Rb2Fe3IrAs4 (C222)

Rb2Fe3IrAs4 was modelled from SrIr2As2 (I4/mmm) by replacing Sr by Rb, then replacing 75% of the Ir by Fe in an ordered pattern.

Method
Structure relaxed by r2SCAN in a DFT program. Relaxed separately: the machine-learned potential PET-OMat-S.

Computing times, on virtual CPUs of a shared AMD EPYC server
Method | k-points | One run
r2SCAN | 6×6×6 | 3.4 min on 2 CPUs
PET-OMat-S | n/a | under 1 s on 1 CPU
One run is the wall time to compute the 10-atom cell from scratch, at fixed geometry with those k-points, plus any analysis of its bands, orbitals and charges, which differs between methods.

r2SCAN tends to overstate a metal's moments. The spins were started parallel, and another order may lie lower.

Structure
The crystal is orthorhombic (C222). Its primitive cell in JSON:
{"lattice_angstrom": [[3.9267, 3.9267, 0.0], [3.929, -3.929, 0.0], [-1.9634, -1.9634, -7.3033]], "species": ["As", "As", "As", "As", "Rb", "Rb", "Fe", "Fe", "Fe", "Ir"], "fractional": [[0.1579, 0.5055, 0.306], [0.6481, 0.9945, 0.306], [0.3519, 0.9945, 0.694], [0.8421, 0.5055, 0.694], [0.0, 0.0067, 0.0], [0.5, 0.4933, 0.0], [0.0, 0.75, 0.5], [0.5, 0.25, 0.5], [0.5, 0.75, 0.5], [0.0, 0.25, 0.5]]}

Properties
Property | Method and value
Formation energy (eV/atom) | PET-OMat-S gives −0.321
Volume per atom (Å³) | PET-OMat-S gives 21.62
Bulk modulus (GPa) | PET-OMat-S gives 40

The hybrid HSE06 in a DFT program has no result, as its electronic state failed the program's own checks. PBEsol+DMFT in the program w2dynamics has no result, as it moved more charge than its fixed density allows.

Stability
At 0 K, r2SCAN finds no imaginary vibration at the zone centre. Its r2SCAN energy of mixing from RbIr2As2 and RbFe2As2 in the I4/mmm structure is −58 meV/atom.